Magnetic moments of Ba3FeTa2O9 (C2/m)

The starting structure is that of Ba3CoNb2O9 (C2/m), with Co replaced by Fe, and Nb replaced by Ta.

VASP relaxed the atoms and the lattice in PBE+U, with PBE PAW potentials (O, Fe_pv, Ba_sv_GW, Ta_pv), a 520 eV cutoff, Gaussian smearing of 0.05 eV, U = 5.3 eV on Fe d and 5×5×3 k-points along the computed cell's own vectors. r2SCAN was run once at that geometry, with no U, from the same starting spins. The spins are collinear and spin–orbit coupling is left out, so no moment has an orbital part. An atom's moment is the part within a sphere round it, so the atoms' moments needn't add up to the cell's. In a test, such moments on V to Ni lay typically 0.2 to 0.4 μB from measured ordered moments.

Computing times, on virtual CPUs of a shared server
Method | k-points | Work | Runs | Total CPU time
PBE+U (VASP) | 5×5×3 | 1 cell of 15 atoms, relaxed | 13 | 13 h
r2SCAN (VASP) | 5×5×3 | 1 cell of 15 atoms, fixed geometry | 1 | 72 min
A total includes any relaxation, mostly from another method's geometry, and further runs for band edges, spin states, other properties or references, whose cells and meshes can differ.

The PBE+U formation energy is against the pure elements, each relaxed by the same method but with no U on Fe. It includes the fitted corrections of Wang et al. (2021) that the Materials Project uses: −0.687 eV for each O and −2.256 eV for each Fe. In a test on known compounds, such values lay typically 0.05 eV per atom from measured enthalpies, and over 0.18 in one case of ten. It doesn't show whether the crystal is stable against other compounds.

The crystal is monoclinic (C2/m). Its 15-atom cell in fractional coordinates:
a, b, c = 5.829, 5.829, 7.208 Å; α, β, γ = 90.85°, 90.85°, 60.54°
O 0.0015 0.499 0.998
O 0.5015 0.499 0.998
O 0.5015 0.999 0.998
O 0.6506 0.1703 0.6766
O 0.1693 0.1668 0.6762
O 0.1728 0.6481 0.6766
O 0.3524 0.8276 0.3194
O 0.8337 0.8311 0.3197
O 0.8302 0.3498 0.3194
Fe 0.0015 0.999 0.498
Ba 0.0015 0.999 0.998
Ba 0.3353 0.3328 0.3359
Ba 0.6677 0.6652 0.66
Ta 0.3337 0.3312 0.8242
Ta 0.6693 0.6668 0.1718

Spin moments in μB, in the same order of atoms:
PBE+U: 0.00 0.00 0.00 0.02 0.02 0.02 0.02 0.02 0.02 3.75 0.00 0.00 0.00 0.02 0.02
r2SCAN: 0.00 0.01 0.00 0.03 0.05 0.03 0.03 0.05 0.03 3.66 0.00 0.00 0.00 0.01 0.01

Net spin moment of the 15-atom cell: PBE+U gives 4.00 μB, r2SCAN gives 4.00 μB
Formation energy: PBE+U gives −3.241 eV/atom
Volume: PBE+U gives 14.21 Å³ per atom

In PBE+U the state given has parallel spins, and a gap at the computed k-points. Its spins started with sizes of 5 μB on Fe. The crystal was relaxed from a start with parallel spins. No other order was tried, so the true one is left open. While the symmetry was kept, the lowest of these states had partly filled d levels and no gap. So it was relaxed again with no symmetry, which lets the d orbitals fill otherwise. That lowered it by 60 meV per atom, and gave the structure and values here. The orders weren't compared again. Any distortions of under 0.02 Å were then averaged out.